Relaxed structures: Zr3C2S

In Zr3C2S, every C atom was replaced by N or O. Each began in the structure of Zr3C2S, and the atoms and the lattice relaxed within its symmetry.

Zr3O2S (P63/mmc), unstable to distortion according to a learned potential, relaxed in PBEsol:
{"group": "P6_3/mmc", "cell": {"a": 3.319, "c": 16.944}, "sites": [["O", "4f", "1/3", "2/3", 0.5693], ["S", "2b", 0, 0, 0.25], ["Zr", "2a", 0, 0, 0], ["Zr", "4f", "1/3", "2/3", 0.147]]}

Zr3O2S (P63/mmc), held on the lattice of Zr3C2S, relaxed in r2SCAN:
{"group": "P6_3/mmc", "cell": {"a": 3.41, "c": 17.557}, "sites": [["O", "4f", "1/3", "2/3", 0.5655], ["S", "2b", 0, 0, 0.25], ["Zr", "2a", 0, 0, 0], ["Zr", "4f", "1/3", "2/3", 0.1471]]}

Zr3O2S (P63/mmc), held on the lattice of Zr3C2S, relaxed in PBEsol:
{"group": "P6_3/mmc", "cell": {"a": 3.375, "c": 17.4}, "sites": [["O", "4f", "1/3", "2/3", 0.5681], ["S", "2b", 0, 0, 0.25], ["Zr", "2a", 0, 0, 0], ["Zr", "4f", "1/3", "2/3", 0.147]]}
